Relaxed structures: Bi2Te2S

In a sheet of Bi2Te2S, every Bi atom was replaced by P, Y, In or Au. Each began in the structure of Bi2Te2S, and the atoms and the in-plane lattice relaxed within its symmetry.

A sheet of P2Te2S, unstable to distortion according to a learned potential, relaxed in PBE (GPAW):
5
Lattice="3.776 0 0 -1.888 3.2701 0 0 0 18.6889" pbc="T T F"
Te 1.888 1.09 6.284
P 0 2.18 7.862
S 0 0 9.344
P 1.888 1.09 10.827
Te 0 2.18 12.405

A sheet of Y2Te2S, relaxed in PBE (GPAW):
5
Lattice="4.1941 0 0 -2.097 3.6322 0 0 0 19.77" pbc="T T F"
Te 2.097 1.211 6.483
Y 0 2.421 8.183
S 0 0 9.885
Y 2.097 1.211 11.587
Te 0 2.421 13.287

A sheet of Au2Te2S, unstable to distortion according to a learned potential, relaxed in PBE (GPAW):
5
Lattice="3.8457 0 0 -1.9228 3.3305 0 0 0 19.6525" pbc="T T F"
Te 1.923 1.11 6.643
Au 0 2.22 8.255
S 0 0 9.826
Au 1.923 1.11 11.398
Te 0 2.22 13.01

A sheet of Y2Te2S, held on the lattice of Bi2Te2S, relaxed in PBE (GPAW):
5
Lattice="4.2827 0 0 -2.1413 3.7089 0 0 0 20.0076" pbc="T T F"
Te 2.141 1.236 6.676
Y 0 2.473 8.325
S 0 0 10.004
Y 2.141 1.236 11.682
Te 0 2.473 13.332
